Relaxed structures: TiAl2

The amount of Pd in TiAl2 was varied, by putting it in place of one Al atom (next to 8 Al and 4 Ti) in cells of 24 and 12 atoms. In each cell the atoms and the lattice relaxed.

Pd substituting for Al (next to 8 Al and 4 Ti) in TiAl2 (I41/amd), 6.25% Pd, relaxed in r2SCAN:
24
Lattice="-3.961 3.9135 0 3.9613 3.9138 0 1.9806 1.9569 -12.1035" pbc="T T T"
Al 1.979 3.915 -12.098
Al -0.003 5.869 -12.102
Al 3.964 5.872 -12.102
Al 1.983 7.826 -12.098
Ti 1.981 1.957 -10.194
Ti 1.981 5.871 -10.19
Al 0 3.914 -10.003
Al 3.961 3.914 -10.008
Al -0.001 5.804 -8.075
Al 3.962 5.937 -8.075
Ti 2.064 3.915 -7.998
Ti 1.898 7.826 -7.998
Al 1.981 1.957 -6.054
Pd 0 3.914 -6.088
Al 1.981 5.871 -6.053
Al 3.961 3.914 -6.049
Ti -2.067 3.914 -4.102
Ti 2.067 3.913 -4.102
Al 0 2.039 -4.029
Al 0 5.788 -4.029
Al 1.981 1.957 -2.1
Al 1.981 5.871 -2.102
Ti 0 3.914 -1.887
Ti 3.961 3.914 -1.912

Pd substituting for Al (next to 8 Al and 4 Ti) in TiAl2 (I41/amd), 6.25% Pd, relaxed in PBEsol:
24
Lattice="-3.9445 3.8945 0 3.9447 3.8946 0 1.9723 1.9473 -12.0816" pbc="T T T"
Al 1.97 3.895 -12.079
Al -0.003 5.841 -12.076
Al 3.948 5.842 -12.076
Al 1.974 7.789 -12.079
Ti 1.972 1.947 -10.173
Ti 1.972 5.842 -10.17
Al 0 3.895 -9.983
Al 3.945 3.895 -9.986
Al -0.001 5.772 -8.06
Al 3.946 5.912 -8.06
Ti 2.058 3.896 -7.984
Ti 1.887 7.788 -7.984
Pd 0 3.895 -6.082
Al 1.972 1.947 -6.04
Al 3.945 3.895 -6.041
Al 1.972 5.842 -6.039
Ti -2.065 3.895 -4.094
Ti 2.065 3.894 -4.094
Al 0 2.038 -4.022
Al 0 5.751 -4.022
Al 1.972 1.947 -2.101
Al 1.972 5.842 -2.103
Ti 0 3.895 -1.882
Ti 3.945 3.895 -1.911

Pd substituting for Al (next to 8 Al and 4 Ti) in TiAl2 (I41/amd), 6.25% Pd, relaxed in HSE06:
24
Lattice="-3.9635 3.9112 0 3.9639 3.9115 0 1.982 1.9558 -12.075" pbc="T T T"
Al 1.977 3.914 -12.068
Al 1.987 7.82 -12.068
Ti 1.982 1.956 -10.166
Ti 1.982 5.867 -10.159
Al 0 3.911 -9.968
Al 3.964 3.912 -9.971
Al -0.001 5.798 -8.056
Al 3.965 5.936 -8.056
Ti 2.069 3.913 -7.981
Ti 1.895 7.821 -7.981
Pd 0 3.911 -6.083
Al 1.982 1.956 -6.042
Al 3.964 3.912 -6.031
Al 1.982 5.867 -6.04
Ti -2.078 3.912 -4.086
Ti 2.078 3.911 -4.086
Al 0 2.048 -4.021
Al 0 5.775 -4.021
Al 1.982 1.956 -2.106
Al 1.982 5.867 -2.109
Ti 0 3.911 -1.885
Ti 3.964 3.912 -1.915
Al -1.985 3.909 0
Al 1.985 3.913 0

Pd substituting for Al (next to 8 Al and 4 Ti) in TiAl2 (I41/amd), 12.5% Pd, relaxed in r2SCAN:
12
Lattice="0 -3.8819 0 -3.9614 0 0 -1.9807 1.941 -12.1752" pbc="T T T"
Al -1.981 0 -12.165
Ti -1.981 -1.941 -10.249
Al -3.961 0 -10.062
Al -3.961 -1.941 -8.076
Ti -1.981 0 -8.105
Al -1.981 -1.941 -6.081
Pd -3.961 0 -6.126
Al -3.961 -1.941 -4.097
Ti -1.981 0 -4.071
Al -1.981 -1.941 -2.111
Ti -3.961 0 -1.907
Al -1.981 0 -0.001

Pd substituting for Al (next to 8 Al and 4 Ti) in TiAl2 (I41/amd), 12.5% Pd, relaxed in PBEsol:
12
Lattice="0 -3.8586 0 -3.9463 0 0 -1.9731 1.9293 -12.1499" pbc="T T T"
Al -3.946 -1.929 -12.146
Al -1.973 0 -12.143
Ti -1.973 -1.929 -10.225
Al -3.946 0 -10.037
Al -3.946 -1.929 -8.055
Ti -1.973 0 -8.09
Al -1.973 -1.929 -6.066
Pd -3.946 0 -6.117
Al -3.946 -1.929 -4.093
Ti -1.973 0 -4.061
Al -1.973 -1.929 -2.111
Ti -3.946 0 -1.904

Pd substituting for Al (next to 8 Al and 4 Ti) in TiAl2 (I41/amd), 12.5% Pd, relaxed in HSE06:
12
Lattice="0 -3.8726 0 -3.9652 0 0 -1.9826 1.9363 -12.1664" pbc="T T T"
Al -1.983 0 -12.155
Ti -1.983 -1.936 -10.24
Al -3.965 0 -10.037
Al -3.965 -1.936 -8.07
Ti -1.983 0 -8.115
Al -1.983 -1.936 -6.077
Pd -3.965 0 -6.127
Al -3.965 -1.936 -4.093
Ti -1.983 0 -4.051
Al -1.983 -1.936 -2.121
Ti -3.965 0 -1.909
Al -1.983 0 -0.004
